Relaxed structures: AlBN2

In AlBN2, one Al atom in 9 (site 2 of 3) was replaced by Mg or Hg. All runs used one cell of 36 atoms, in which the atoms and the lattice relaxed.

AlBN2 (Cm), relaxed in PBE+D3(BJ) (VASP):
{"group": "Cm", "cell": {"a": 9.362, "b": 2.809, "c": 8.103, "beta": 115.39}, "sites": [["Al", "2a", 0.0234, 0, 0.0358], ["Al", "2a", 0.1944, 0.5, 0.8558], ["Al", "2a", 0.1979, 0.5, 0.3822], ["B", "2a", 0.0244, 0, 0.5329], ["B", "2a", 0.3592, 0, 0.2178], ["B", "2a", 0.368, 0, 0.695], ["N", "2a", 0.0079, 0.5, 0.885], ["N", "2a", 0.0103, 0.5, 0.4138], ["N", "2a", 0.199, 0, 0.7064], ["N", "2a", 0.2064, 0, 0.2441], ["N", "2a", 0.3582, 0.5, 0.1038], ["N", "2a", 0.3844, 0.5, 0.5938]]}

Mg substituting for Al (site 2 of 3) in AlBN2 (Cm), 1 in 9, spin-polarized, relaxed in PBE+D3(BJ) (VASP):
36
Lattice="-4.4871 -4.1787 -1.3873 4.4871 -4.1787 1.3873 1.1927 0 8.1235" pbc="T T T"
Al -2.563 -5.578 0.301
Al -2.563 -2.78 0.301
N 0.065 -4.179 0.893
N 0.207 -6.965 0.965
N 0.207 -1.392 0.965
N -2.386 -4.179 1.586
Mg 1.891 -4.179 1.651
B -0.812 -6.955 2.129
B -0.818 -4.179 2.102
B -0.812 -1.402 2.129
B -3.721 -4.179 2.482
N -0.529 -5.562 2.991
N 2.156 -5.629 3.028
N -0.529 -2.795 2.991
N 2.156 -2.728 3.028
B 0.795 -5.577 3.879
B 0.795 -2.781 3.879
Al -1.968 -5.569 4.179
Al -1.968 -2.788 4.179
N 3.934 -4.179 4.379
N 0.792 -6.964 4.788
N 0.798 -4.179 4.804
N 0.792 -1.393 4.788
N -1.723 -4.179 5.334
Al 2.512 -4.179 5.57
B -0.324 -6.993 5.951
B -0.331 -4.179 5.964
B -0.324 -1.365 5.951
Al -3.139 -4.179 6.495
N 2.748 -5.571 6.712
N 2.748 -2.787 6.712
N -0.208 -5.593 6.874
N -0.208 -2.764 6.874
Al 1.347 -5.575 7.882
Al 1.347 -2.782 7.882
N 4.348 -4.179 8.178

Hg substituting for Al (site 2 of 3) in AlBN2 (Cm), 1 in 9, spin-polarized, relaxed in PBE+D3(BJ) (VASP):
36
Lattice="-4.5013 -4.1867 -1.3905 4.5013 -4.1867 1.3905 1.1784 0 8.2014" pbc="T T T"
Al -2.555 -5.592 0.312
Al -2.555 -2.781 0.312
N -0.141 -4.187 0.848
N 0.211 -6.971 0.99
N 0.211 -1.403 0.99
N -2.442 -4.187 1.626
Hg 1.926 -4.187 1.58
B -0.885 -4.187 2.145
B -0.802 -6.957 2.18
B -0.802 -1.417 2.18
B -3.751 -4.187 2.51
N -0.54 -5.569 3.035
N -0.54 -2.805 3.035
N 2.164 -5.701 3.122
N 2.164 -2.672 3.122
B 0.784 -5.589 3.937
B 0.784 -2.785 3.937
Al -1.987 -5.578 4.239
Al -1.987 -2.795 4.239
N 3.933 -4.187 4.421
N 0.784 -6.965 4.824
N 0.784 -1.409 4.824
N 0.794 -4.187 4.852
N -1.734 -4.187 5.403
Al 2.508 -4.187 5.624
B -0.321 -6.986 5.971
B -0.335 -4.187 6.019
B -0.321 -1.388 5.971
Al -3.149 -4.187 6.592
N 2.743 -5.578 6.776
N 2.743 -2.796 6.776
N -0.214 -5.619 6.923
N -0.214 -2.754 6.923
Al 1.332 -5.6 7.953
Al 1.332 -2.773 7.953
N 4.466 -4.187 8.123
